Relaxed structures: MnAuZn2

Films of MnAuZn2 with (110) faces were cut to different thicknesses. Each has the bulk's composition, and bare surfaces. The in-plane lattice was held at the bulk's, and all atoms relaxed.

The (110) surface of MnAuZn2 (P4/mmm), 3.9 Å film, spin-polarized, relaxed in PBEsol (GPAW):
8
Lattice="7.2936 0 0 0 3.9369 0 0 0 14.9578" pbc="T T F"
Au 3.647 1.968 6.238
Zn 1.886 0 6.539
Zn 5.407 0 6.539
Mn 0 1.968 6.59
Mn 0 0 8.368
Zn 1.886 1.968 8.419
Zn 5.407 1.968 8.419
Au 3.647 0 8.72

The (110) surface of MnAuZn2 (P4/mmm), 5.9 Å film, spin-polarized, relaxed in PBEsol (GPAW):
12
Lattice="7.2936 0 0 0 3.9369 0 0 0 16.9155" pbc="T T F"
Au 3.647 1.968 6.349
Zn 1.785 0 6.477
Zn 5.509 0 6.477
Mn 0 1.968 6.69
Mn 0 0 8.458
Au 3.647 0 8.458
Zn 1.827 1.968 8.458
Zn 5.467 1.968 8.458
Mn 0 1.968 10.226
Zn 1.785 0 10.439
Zn 5.509 0 10.439
Au 3.647 1.968 10.567

The (110) surface of MnAuZn2 (P4/mmm), 7.8 Å film, spin-polarized, relaxed in PBEsol (GPAW):
16
Lattice="7.2936 0 0 0 3.9369 0 0 0 18.8733" pbc="T T F"
Au 3.647 1.968 6.365
Zn 1.783 0 6.467
Zn 5.511 0 6.467
Mn 0 1.968 6.593
Au 3.647 0 8.445
Mn 0 0 8.453
Zn 1.745 1.968 8.451
Zn 5.548 1.968 8.451
Zn 1.745 0 10.422
Zn 5.548 0 10.422
Mn 0 1.968 10.42
Au 3.647 1.968 10.428
Mn 0 0 12.28
Zn 1.783 1.968 12.406
Zn 5.511 1.968 12.406
Au 3.647 0 12.508
